Relaxed structures: SnGeO4

Biaxial strain was applied to SnGeO4 in the (010) plane. Positive strain is tensile. Indices refer to the conventional cell of the ordered crystal (Pmn21). The atoms and the rest of the lattice relaxed, so that the only stress is the imposed one.

SnGeO4 (Pmn21), -2% biaxial strain in the (010) plane, relaxed in PBE (VASP):
{"group": "Pmn2_1", "cell": {"a": 3.032, "b": 9.563, "c": 4.542}, "sites": [["Ge", "2a", 0, 0.6141, 0.0005], ["O", "2a", 0, 0.2992, 0.3101], ["O", "2a", 0, 0.4718, 0.7035], ["O", "2a", 0, 0.7658, 0.2776], ["O", "2a", 0, 0.9627, 0.7105], ["Sn", "2a", 0, 0.1364, 0.9977]]}

SnGeO4 (Pmn21), -3% biaxial strain in the (010) plane, relaxed in PBE (VASP):
{"group": "Pmn2_1", "cell": {"a": 3.001, "b": 9.672, "c": 4.495}, "sites": [["Ge", "2a", 0, 0.614, 0], ["O", "2a", 0, 0.3015, 0.3042], ["O", "2a", 0, 0.4698, 0.7067], ["O", "2a", 0, 0.7675, 0.2728], ["O", "2a", 0, 0.9606, 0.7182], ["Sn", "2a", 0, 0.1363, 0.9981]]}

SnGeO4 (Pmn21), -3% biaxial strain in the (010) plane, other dimensions held, relaxed in PBE (VASP):
{"group": "Pmn2_1", "cell": {"a": 3.001, "b": 9.342, "c": 4.495}, "sites": [["Ge", "2a", 0, 0.6141, 0.0001], ["O", "2a", 0, 0.2999, 0.3063], ["O", "2a", 0, 0.471, 0.7053], ["O", "2a", 0, 0.767, 0.2726], ["O", "2a", 0, 0.9613, 0.7178], ["Sn", "2a", 0, 0.1364, 0.9979]]}
